Relaxed structures: Mg2YAg

In Mg2YAg, a fraction x of the Mg atoms was replaced by Cd. Every composition used one cell of 12 atoms with 6 of these sites, and the atoms and the lattice relaxed.

Mg2YAg (Imm2), relaxed in r2SCAN (our DFT code):
{"group": "Imm2", "cell": {"a": 5.009, "b": 5.014, "c": 7.084}, "sites": [["Ag", "2b", 0, 0.5, 0.7501], ["Mg", "2a", 0, 0, 0.4999], ["Mg", "2b", 0, 0.5, 0.25], ["Y", "2a", 0, 0, 0]]}

Mg2YAg (Imm2), relaxed in PBEsol (our DFT code):
{"group": "Imm2", "cell": {"a": 4.962, "b": 4.967, "c": 7.007}, "sites": [["Ag", "2b", 0, 0.5, 0.75], ["Mg", "2a", 0, 0, 0.4999], ["Mg", "2b", 0, 0.5, 0.2501], ["Y", "2a", 0, 0, 0]]}

Mg2YAg (Imm2), relaxed in OFR2 (VASP):
{"group": "Imm2", "cell": {"a": 4.959, "b": 4.965, "c": 7.012}, "sites": [["Ag", "2b", 0, 0.5, 0.7501], ["Mg", "2a", 0, 0, 0.4999], ["Mg", "2b", 0, 0.5, 0.25], ["Y", "2a", 0, 0, 0.0001]]}

Mg2YAg (Imm2), relaxed in HSE06 (our DFT code):
{"group": "Imm2", "cell": {"a": 5.028, "b": 5.034, "c": 7.113}, "sites": [["Ag", "2b", 0, 0.5, 0.7502], ["Mg", "2a", 0, 0, 0.4999], ["Mg", "2b", 0, 0.5, 0.2499], ["Y", "2a", 0, 0, 0]]}

Mg4Cd2Y3Ag3 (Imm2), relaxed in PBEsol (our DFT code):
{"group": "Imm2", "cell": {"a": 4.914, "b": 14.751, "c": 6.955}, "sites": [["Ag", "2a", 0, 0, 0.7551], ["Ag", "4d", 0, 0.3358, 0.7478], ["Cd", "4d", 0, 0.1669, 0.5004], ["Mg", "2a", 0, 0, 0.2554], ["Mg", "2b", 0, 0.5, 0.4997], ["Mg", "4d", 0, 0.3306, 0.2469], ["Y", "2b", 0, 0.5, 0.0042], ["Y", "4d", 0, 0.166, 0.9977]]}

Mg4Cd2Y3Ag3 (Imm2), relaxed in HSE06 (our DFT code):
{"group": "Imm2", "cell": {"a": 4.991, "b": 14.979, "c": 7.065}, "sites": [["Ag", "2b", 0, 0.5, 0.2438], ["Ag", "4d", 0, 0.164, 0.2526], ["Cd", "4d", 0, 0.3333, 0.4998], ["Mg", "2a", 0, 0, 0.5004], ["Mg", "2b", 0, 0.5, 0.7466], ["Mg", "4d", 0, 0.1688, 0.7522], ["Y", "2a", 0, 0, 0.9962], ["Y", "4d", 0, 0.3339, 0.002]]}

Mg2Cd4Y3Ag3 (Imm2), relaxed in PBEsol (our DFT code):
{"group": "Imm2", "cell": {"a": 4.907, "b": 14.738, "c": 6.925}, "sites": [["Ag", "2b", 0, 0.5, 0.7437], ["Ag", "4d", 0, 0.1722, 0.7543], ["Cd", "2a", 0, 0, 0.4978], ["Cd", "2b", 0, 0.5, 0.2534], ["Cd", "4d", 0, 0.3323, 0.5001], ["Mg", "4d", 0, 0.1668, 0.2478], ["Y", "2a", 0, 0, 0.9916], ["Y", "4d", 0, 0.3371, 0.0045]]}

Mg2Cd4Y3Ag3 (Imm2), relaxed in OFR2 (VASP):
{"group": "Imm2", "cell": {"a": 4.914, "b": 14.753, "c": 6.938}, "sites": [["Ag", "2a", 0, 0, 0.7434], ["Ag", "4d", 0, 0.3278, 0.7542], ["Cd", "2a", 0, 0, 0.253], ["Cd", "2b", 0, 0.5, 0.497], ["Cd", "4d", 0, 0.1679, 0.5004], ["Mg", "4d", 0, 0.3334, 0.2485], ["Y", "2b", 0, 0.5, 0.9916], ["Y", "4d", 0, 0.1632, 0.0045]]}

Mg2Cd4Y3Ag3 (Imm2), relaxed in HSE06 (our DFT code):
{"group": "Imm2", "cell": {"a": 4.989, "b": 14.982, "c": 7.04}, "sites": [["Ag", "2b", 0, 0.5, 0.7433], ["Ag", "4d", 0, 0.1721, 0.7547], ["Cd", "2a", 0, 0, 0.4968], ["Cd", "2b", 0, 0.5, 0.2532], ["Cd", "4d", 0, 0.332, 0.5005], ["Mg", "4d", 0, 0.1669, 0.2478], ["Y", "2a", 0, 0, 0.9921], ["Y", "4d", 0, 0.337, 0.0043]]}

MgCd5Y3Ag3 (Imm2), relaxed in PBEsol (our DFT code):
{"group": "Imm2", "cell": {"a": 4.909, "b": 14.746, "c": 6.934}, "sites": [["Ag", "2a", 0, 0, 0.7572], ["Ag", "4d", 0, 0.339, 0.7473], ["Cd", "2b", 0, 0.5, 0.5003], ["Cd", "4d", 0, 0.1653, 0.499], ["Cd", "4d", 0, 0.3328, 0.2517], ["Mg", "2a", 0, 0, 0.246], ["Y", "2b", 0, 0.5, 0.0093], ["Y", "4d", 0, 0.1704, 0.9957]]}

MgCd5Y3Ag3 (Imm2), relaxed in HSE06 (our DFT code):
{"group": "Imm2", "cell": {"a": 4.992, "b": 14.994, "c": 7.053}, "sites": [["Ag", "2a", 0, 0, 0.7576], ["Ag", "4d", 0, 0.3389, 0.7471], ["Cd", "2b", 0, 0.5, 0.5011], ["Cd", "4d", 0, 0.1651, 0.4985], ["Cd", "4d", 0, 0.3329, 0.2515], ["Mg", "2a", 0, 0, 0.2462], ["Y", "2b", 0, 0.5, 0.0086], ["Y", "4d", 0, 0.1702, 0.996]]}

Cd2YAg (Imm2), relaxed in r2SCAN (our DFT code):
{"group": "Imm2", "cell": {"a": 4.965, "b": 4.968, "c": 7.016}, "sites": [["Ag", "2b", 0, 0.5, 0.7504], ["Cd", "2a", 0, 0, 0.4999], ["Cd", "2b", 0, 0.5, 0.2497], ["Y", "2a", 0, 0, 0]]}

Cd2YAg (Imm2), relaxed in PBEsol (our DFT code):
{"group": "Imm2", "cell": {"a": 4.908, "b": 4.911, "c": 6.935}, "sites": [["Ag", "2b", 0, 0.5, 0.7503], ["Cd", "2a", 0, 0, 0.4999], ["Cd", "2b", 0, 0.5, 0.2497], ["Y", "2a", 0, 0, 0]]}

Cd2YAg (Imm2), relaxed in OFR2 (VASP):
{"group": "Imm2", "cell": {"a": 4.915, "b": 4.919, "c": 6.947}, "sites": [["Ag", "2b", 0, 0.5, 0.7504], ["Cd", "2a", 0, 0, 0.4999], ["Cd", "2b", 0, 0.5, 0.2497], ["Y", "2a", 0, 0, 0]]}

Cd2YAg (Imm2), relaxed in HSE06 (our DFT code):
{"group": "Imm2", "cell": {"a": 4.993, "b": 4.996, "c": 7.056}, "sites": [["Ag", "2b", 0, 0.5, 0.7504], ["Cd", "2a", 0, 0, 0.4999], ["Cd", "2b", 0, 0.5, 0.2497], ["Y", "2a", 0, 0, 0]]}
